Fe6AlAsN2 (I-42m)

The starting structure is that of Mn3GeN (I4/mcm), with Ge replaced by equal parts of Al and As and Mn replaced by Fe in one ordered arrangement.

Method
We optimised the atoms and lattice with plane-wave PBE, keeping the symmetry. We then ran the hybrid HSEsol and r2SCAN on the result. For comparison we relaxed it with the machine-learned potential PET-OMat-S.

Computing times, on virtual CPUs of a shared Intel Xeon (Granite Rapids) server
Method | k-points | One run
PBE | 8×8×8 | 70 s on 8 CPUs
r2SCAN | 8×8×8 | 3.9 min on 2 CPUs
HSEsol | 4×4×4 | 5.1 min on 6 CPUs
PET-OMat-S | n/a | under 1 s on 1 CPU
One run is the wall time to compute the 10-atom cell from scratch, at fixed geometry with those k-points, plus any analysis of its bands, orbitals and charges, which differs between methods.

The density of states is a broadened average over interpolated bands, and can be 20% or more from the value at the Fermi level itself. Bulk Fe6AlAsN2 was computed with parallel spins. At its relaxed geometry under PBE, the lower of two antiparallel starts ends about 55 meV per magnetic atom higher, and no other order was tried.

Structure
The crystal is tetragonal, I-42m (No. 121), with a = 5.189 Å, c = 7.763 Å. Its sites are N 4d (0, 1/2, 1/4); Al 2a (0, 0, 0); Fe 8i (0.193, 0.193, 0.265), 4c (0, 1/2, 0); As 2b (0, 0, 1/2).

Properties
Property | Method and value
Formation energy (eV/atom) | PBE gives −0.156, PET-OMat-S gives −0.180
Spin moment per atom (μB) | PBE gives 0.45, HSEsol gives 0.62, r2SCAN gives 1.18
Volume per atom (Å³) | PBE gives 10.45, PET-OMat-S gives 10.66
Bulk modulus (GPa) | PET-OMat-S gives 132
Density of states at E_F (states/eV per atom) | PBE gives 0.62, r2SCAN gives 0.62

It has no band gap in PBE, and the states at the Fermi level are mainly Fe d.

Stability
At 0 K, PET-OMat-S finds no imaginary vibration in a supercell of 80 atoms.